Relaxed structures: Zr3HfCN3

In Zr3HfCN3, every Hf atom was replaced by V, Nb or Mo. Each began in the structure of Zr3HfCN3, and the atoms and the lattice relaxed within its symmetry.

Zr3HfCN3 (P4/mmm), relaxed in MS-PBEl (VASP):
{"group": "P4/mmm", "cell": {"a": 4.602, "c": 4.598}, "sites": [["C", "1b", 0, 0, 0.5], ["Hf", "1a", 0, 0, 0], ["N", "1d", 0.5, 0.5, 0.5], ["N", "2f", 0, 0.5, 0], ["Zr", "1c", 0.5, 0.5, 0], ["Zr", "2e", 0, 0.5, 0.5]]}

Zr3VCN3 (P4/mmm), spin-polarized, not the ground state, relaxed in PBEsol (our DFT code):
{"group": "P4/mmm", "cell": {"a": 4.513, "c": 4.444}, "sites": [["C", "1b", 0, 0, 0.5], ["N", "1d", 0.5, 0.5, 0.5], ["N", "2f", 0, 0.5, 0], ["V", "1a", 0, 0, 0], ["Zr", "1c", 0.5, 0.5, 0], ["Zr", "2e", 0, 0.5, 0.5]]}

Zr3VCN3 (P4/mmm), spin-polarized, not the ground state, relaxed in MS-PBEl (VASP):
{"group": "P4/mmm", "cell": {"a": 4.569, "c": 4.501}, "sites": [["C", "1b", 0, 0, 0.5], ["N", "1d", 0.5, 0.5, 0.5], ["N", "2f", 0, 0.5, 0], ["V", "1a", 0, 0, 0], ["Zr", "1c", 0.5, 0.5, 0], ["Zr", "2e", 0, 0.5, 0.5]]}

Zr3NbCN3 (P4/mmm), relaxed in PBEsol (our DFT code):
{"group": "P4/mmm", "cell": {"a": 4.546, "c": 4.507}, "sites": [["C", "1b", 0, 0, 0.5], ["N", "1d", 0.5, 0.5, 0.5], ["N", "2f", 0, 0.5, 0], ["Nb", "1a", 0, 0, 0], ["Zr", "1c", 0.5, 0.5, 0], ["Zr", "2e", 0, 0.5, 0.5]]}

Zr3NbCN3 (P4/mmm), relaxed in MS-PBEl (VASP):
{"group": "P4/mmm", "cell": {"a": 4.584, "c": 4.538}, "sites": [["C", "1b", 0, 0, 0.5], ["N", "1d", 0.5, 0.5, 0.5], ["N", "2f", 0, 0.5, 0], ["Nb", "1a", 0, 0, 0], ["Zr", "1c", 0.5, 0.5, 0], ["Zr", "2e", 0, 0.5, 0.5]]}

Zr3NbCN3 (P4/mmm), relaxed in HSE06 (our DFT code):
{"group": "P4/mmm", "cell": {"a": 4.548, "c": 4.528}, "sites": [["C", "1b", 0, 0, 0.5], ["N", "1d", 0.5, 0.5, 0.5], ["N", "2f", 0, 0.5, 0], ["Nb", "1a", 0, 0, 0], ["Zr", "1c", 0.5, 0.5, 0], ["Zr", "2e", 0, 0.5, 0.5]]}

Zr3MoCN3 (P4/mmm), relaxed in PBEsol (our DFT code):
{"group": "P4/mmm", "cell": {"a": 4.537, "c": 4.454}, "sites": [["C", "1b", 0, 0, 0.5], ["Mo", "1a", 0, 0, 0], ["N", "1d", 0.5, 0.5, 0.5], ["N", "2f", 0, 0.5, 0], ["Zr", "1c", 0.5, 0.5, 0], ["Zr", "2e", 0, 0.5, 0.5]]}

Zr3MoCN3 (P4/mmm), relaxed in MS-PBEl (VASP):
{"group": "P4/mmm", "cell": {"a": 4.582, "c": 4.48}, "sites": [["C", "1b", 0, 0, 0.5], ["Mo", "1a", 0, 0, 0], ["N", "1d", 0.5, 0.5, 0.5], ["N", "2f", 0, 0.5, 0], ["Zr", "1c", 0.5, 0.5, 0], ["Zr", "2e", 0, 0.5, 0.5]]}

Zr3MoCN3 (P4/mmm), relaxed in HSE06 (our DFT code):
{"group": "P4/mmm", "cell": {"a": 4.551, "c": 4.457}, "sites": [["C", "1b", 0, 0, 0.5], ["Mo", "1a", 0, 0, 0], ["N", "1d", 0.5, 0.5, 0.5], ["N", "2f", 0, 0.5, 0], ["Zr", "1c", 0.5, 0.5, 0], ["Zr", "2e", 0, 0.5, 0.5]]}

Zr3VCN3 (P4/mmm), held on the lattice of Zr3HfCN3, spin-polarized, relaxed in r2SCAN (our DFT code):
{"group": "P4/mmm", "cell": {"a": 4.602, "c": 4.598}, "sites": [["C", "1b", 0, 0, 0.5], ["N", "1d", 0.5, 0.5, 0.5], ["N", "2f", 0, 0.5, 0], ["V", "1a", 0, 0, 0], ["Zr", "1c", 0.5, 0.5, 0], ["Zr", "2e", 0, 0.5, 0.5]]}

Zr3VCN3 (P4/mmm), held on the lattice of Zr3HfCN3, spin-polarized, relaxed in PBEsol (our DFT code):
{"group": "P4/mmm", "cell": {"a": 4.569, "c": 4.565}, "sites": [["C", "1b", 0, 0, 0.5], ["N", "1d", 0.5, 0.5, 0.5], ["N", "2f", 0, 0.5, 0], ["V", "1a", 0, 0, 0], ["Zr", "1c", 0.5, 0.5, 0], ["Zr", "2e", 0, 0.5, 0.5]]}

Zr3VCN3 (P4/mmm), held on the lattice of Zr3HfCN3, spin-polarized, relaxed in MS-PBEl (VASP):
{"group": "P4/mmm", "cell": {"a": 4.602, "c": 4.598}, "sites": [["C", "1b", 0, 0, 0.5], ["N", "1d", 0.5, 0.5, 0.5], ["N", "2f", 0, 0.5, 0], ["V", "1a", 0, 0, 0], ["Zr", "1c", 0.5, 0.5, 0], ["Zr", "2e", 0, 0.5, 0.5]]}

Zr3VCN3 (P4/mmm), held on the lattice of Zr3HfCN3, spin-polarized, relaxed in HSE06 (our DFT code):
{"group": "P4/mmm", "cell": {"a": 4.584, "c": 4.58}, "sites": [["C", "1b", 0, 0, 0.5], ["N", "1d", 0.5, 0.5, 0.5], ["N", "2f", 0, 0.5, 0], ["V", "1a", 0, 0, 0], ["Zr", "1c", 0.5, 0.5, 0], ["Zr", "2e", 0, 0.5, 0.5]]}
